Trigonal LiAgCu from first principles

This crystal was derived from PdAgCu (P3m1) by replacing Pd by Li.

We optimised the atoms and lattice with plane-wave r2SCAN in our DFT code, keeping the symmetry. For comparison we relaxed it with the hybrid HSE06 (our DFT code).

Computing times, on virtual CPUs of a shared AMD EPYC server
Method | k-points | One run
r2SCAN (our DFT code) | 15×15×5 | 44 s on 1 CPU
r2SCAN+D3(BJ) (our DFT code) | 15×15×5 | 23 s on 1 CPU
rMS-RPBEl (VASP) | 15×15×5 | not given
HSE06 (our DFT code) | 12×12×4 | 53 s on 2 CPUs
HSEsol+SOC (our DFT code) | 12×12×4 | 94 s on 8 CPUs
One run is the wall time to compute the 3-atom cell from scratch, at fixed geometry with those k-points, plus any analysis of its bands, orbitals and charges, which differs between methods.

The plasma energy is the unscreened one, from the bands' slopes on the Fermi surface, which was sampled on a fine grid of its own, and not on the k-mesh. It is not the plasmon's energy, which is shifted by transitions between bands. Among metals that have been measured, Drude fits to optical data mostly come within 10% of such values for simple and noble metals. They are up to about 40% lower for transition metals and their compounds, and lower still for strongly correlated ones. The mean over directions is a root mean square, and can be far from the value in any one direction: here the values in the basal plane and along c differ by a factor of up to 1.5. The resistivity is only the part that phonons cause in a perfect, ordered crystal, by the Boltzmann equation with harmonic phonons and no thermal expansion. In tests, half of 74 compounds measured 1.1 to 2 times r2SCAN's value, or 1.2 to 2.1 times PBEsol's, in part from their defects. A quarter measured more, carbides often several times as much, and a few about a third less than was computed. The mean over directions is the inverse of the mean conductivity, and is near a polycrystal's value. HSE06 tends to make a metal's bands too wide and its moments too large, so a GGA is often nearer to measurement.

Property | Method and value
Formation energy (eV/atom) | r2SCAN gives 0.044, HSE06 gives −0.003
Volume per atom (Å³) | r2SCAN gives 14.50, HSE06 gives 15.03
Resistivity from phonons at 300 K (mean over directions), in μΩ cm | r2SCAN gives 7.19
Drude plasma energy (mean over directions), in eV | r2SCAN gives 7.80

It has no band gap in r2SCAN. It has none in HSE06 or HSEsol+SOC either.

At 0 K, r2SCAN finds no imaginary vibration in a supercell of 150 atoms. In r2SCAN it is unstable against its elements.

The crystal is trigonal (P3m1). Its primitive cell in extended XYZ format, in Å:
3
Lattice="2.7482 0 0 -1.3741 2.38 0 0 0 6.6514" pbc="T T T"
Cu 0 1.587 2.055
Li 0 0 6.618
Ag 1.374 0.793 4.318